Al3Nb3As8 (P-6)

This crystal was built from Al3V3N8 (P-6; itself made from Si3N4 by substitution) by replacing N by As, then replacing V by Nb.

Method
Structure relaxed by PBEsol in the program Quantum ESPRESSO. Relaxed separately: the machine-learned potential PET-OMat-S.

Computing times, on virtual CPUs of a shared server
Method | k-points | One run
PBEsol (Quantum ESPRESSO) | 4×4×8 | 2.1 min on 8 CPUs
PET-OMat-S | n/a | under 1 s on 1 CPU
One run is the wall time to compute the 14-atom cell from scratch, at fixed geometry with those k-points, plus any analysis of its bands, orbitals and charges, which differs between methods.

An atom moved by 0.9 Å as the cell relaxed, so its bonds may not be those that it was built with. A machine-learned potential finds that this structure, once disturbed, distorts and gains at least 262 meV per atom. The density of states is a broadened average over interpolated bands, and can be 20% or more from the value at the Fermi level itself.

Structure
The crystal is hexagonal (P-6). Its primitive cell in POSCAR format:
Al3Nb3As8
1.0
9.8672 0 0
-4.9336 8.5452 0
0 0 3.8271
As Al Nb
8 3 3
Direct
0.3333 0.6667 0.5
0.6667 0.3333 0
0.0409 0.6374 0.5
0.1937 0.9851 0
0.7914 0.8063 0
0.3626 0.4035 0.5
0.0149 0.2086 0
0.5965 0.9591 0.5
0.3977 0.266 0
0.8683 0.6023 0
0.734 0.1317 0
0.3039 0.9102 0.5
0.0898 0.3938 0.5
0.6062 0.6961 0.5

Properties
Method | Formation energy (eV/atom) | Volume per atom (Å³) | Bulk modulus (GPa) | Density of states within 0.4 eV of E_F (states/eV per atom)
PBEsol | 0.044 | 23.05 | n/a | 0.41
PET-OMat-S | 0.012 | 25.18 | 19 | n/a

It has no band gap in PBEsol, and the states at the Fermi level are mainly Nb d and As p.

Stability
At 0 K, PET-OMat-S finds it unstable, with imaginary vibration at the zone centre (down to 120i cm⁻¹). In PBEsol it is unstable against its elements.